Relaxed structures: DyInSe2

In DyInSe2, every Dy atom was replaced by Sc, Lu or Bi. Each began in the structure of DyInSe2, and the atoms and the lattice relaxed within its symmetry.

DyInSe2 (R-3m), spin-polarized, relaxed in r2SCAN (VASP):
{"group": "R-3m", "cell": {"a": 4.174, "c": 22.472}, "sites": [["Dy", "3b", 0, 0, 0.5], ["In", "3a", 0, 0, 0], ["Se", "6c", 0, 0, 0.238]]}

DyInSe2 (R-3m), spin-polarized, relaxed in MS0 (VASP):
{"group": "R-3m", "cell": {"a": 4.208, "c": 21.94}, "sites": [["Dy", "3b", 0, 0, 0.5], ["In", "3a", 0, 0, 0], ["Se", "6c", 0, 0, 0.2399]]}

DyInSe2 (R-3m), spin-polarized, relaxed in HSE06 (our DFT code):
{"group": "R-3m", "cell": {"a": 4.167, "c": 22.717}, "sites": [["Dy", "3b", 0, 0, 0.5], ["In", "3a", 0, 0, 0], ["Se", "6c", 0, 0, 0.2381]]}

LuInSe2 (R-3m), relaxed in r2SCAN (VASP):
{"group": "R-3m", "cell": {"a": 4.056, "c": 23.226}, "sites": [["In", "3a", 0, 0, 0], ["Lu", "3b", 0, 0, 0.5], ["Se", "6c", 0, 0, 0.2345]]}

LuInSe2 (R-3m), relaxed in HSE06 (our DFT code):
{"group": "R-3m", "cell": {"a": 4.07, "c": 23.27}, "sites": [["In", "3a", 0, 0, 0], ["Lu", "3b", 0, 0, 0.5], ["Se", "6c", 0, 0, 0.2344]]}

BiInSe2 (R-3m), relaxed in PBEsol (our DFT code):
{"group": "R-3m", "cell": {"a": 4.241, "c": 21.073}, "sites": [["Bi", "3b", 0, 0, 0.5], ["In", "3a", 0, 0, 0], ["Se", "6c", 0, 0, 0.2464]]}

ScInSe2 (R-3m), held on the lattice of DyInSe2, relaxed in PBEsol (our DFT code):
{"group": "R-3m", "cell": {"a": 4.08, "c": 22.362}, "sites": [["In", "3a", 0, 0, 0], ["Sc", "3b", 0, 0, 0.5], ["Se", "6c", 0, 0, 0.2319]]}

ScInSe2 (R-3m), held on the lattice of DyInSe2, relaxed in r2SCAN (VASP):
{"group": "R-3m", "cell": {"a": 4.175, "c": 22.475}, "sites": [["In", "3a", 0, 0, 0], ["Sc", "3b", 0, 0, 0.5], ["Se", "6c", 0, 0, 0.2308]]}

ScInSe2 (R-3m), held on the lattice of DyInSe2, relaxed in HSE06 (our DFT code):
{"group": "R-3m", "cell": {"a": 4.166, "c": 22.741}, "sites": [["In", "3a", 0, 0, 0], ["Sc", "3b", 0, 0, 0.5], ["Se", "6c", 0, 0, 0.2298]]}
